Computed properties of Ga3AlIn2Sb3As3 (P1)

This crystal was built from GaBPAs (Pmm2; itself made from GaP by substitution) by replacing P by Sb, then replacing B by In, then replacing 33.3% of the In by Al in an ordered pattern.

Method
We optimised the atoms and lattice with plane-wave PBEsol in VASP. We then ran the hybrid HSE06 (VASP) and TASK (VASP) on the result.

Computing times, on virtual CPUs of a shared AMD EPYC server
Method | k-points | One run
PBEsol (VASP) | 5×4×3 | 5 min on 2 CPUs
SCAN (VASP) | 5×4×3 | 10 min on 4 CPUs
TASK (VASP) | 5×4×3 | 24 min on 4 CPUs
r2SCAN0 (VASP) | 3×2×2 | 5.9 min on 8 CPUs
HSE06 (VASP) | 3×2×2 | 6.1 min on 8 CPUs
One run is the wall time to compute the 12-atom cell from scratch, at fixed geometry with those k-points, plus any analysis of its bands, orbitals and charges, which differs between methods.

Spin-orbit coupling is left out of the properties listed below, though the crystal holds Sb. Optical values are for the mean permittivity over polarisations, from direct transitions, broadened by 0.1 eV or more, and lack excitons, local fields and phonons. They have a k-mesh of their own, which can leave them a few per cent off. The onset of absorption is not the band gap. In tests on known crystals, it was typically 23% too low in PBEsol and 8% too low in r2SCAN. They have a k-mesh of their own (8×6×4), which can leave them a few per cent off. In tests on transparent crystals, the index at 589 nm was typically 11% too high in PBEsol and 6% too high in r2SCAN. TASK is a meta-GGA for band gaps, whose exchange depends strongly on the kinetic energy density, with LDA correlation.

Properties
Property | Method and value
Band gap (eV) | PBEsol gives 0.00, HSE06 gives 0.47, TASK gives 0.62
Formation energy (eV/atom) | PBEsol gives −0.157
Volume per atom (Å³) | PBEsol gives 27.50
Onset of strong absorption (10 per μm), in eV | TASK gives 2.20
Reflectance at 589 nm (%) | PBEsol gives 42.7, TASK gives 32.6
Refractive index at 589 nm | PBEsol gives 4.16, TASK gives 3.61

It has no band gap in PBEsol.

Stability
At 0 K, the machine-learned potential SevenNet-l3i5 finds no imaginary vibration in a supercell of 24 atoms.

Structure
The crystal is triclinic (P1). Its primitive cell in extended XYZ format, in Å:
12
Lattice="4.2407 -4.2676 0.0003 -4.242 -0.0007 -6.0618 4.2532 4.2805 -6.0692" pbc="T T T"
Al 2.129 -2.136 -2.896
In 2.096 -2.155 -8.983
In 2.149 2.172 -9.008
Sb 0.109 -2.15 -4.601
Sb 4.147 -2.128 -4.619
Sb 4.232 2.162 -4.676
Ga 0.016 0.014 -0.126
Ga -0.003 -0.016 -6.134
Ga 4.246 0.013 -6.166
As 6.375 0.105 -7.531
As 2.14 -0.099 -1.468
As 2.112 0.019 -7.478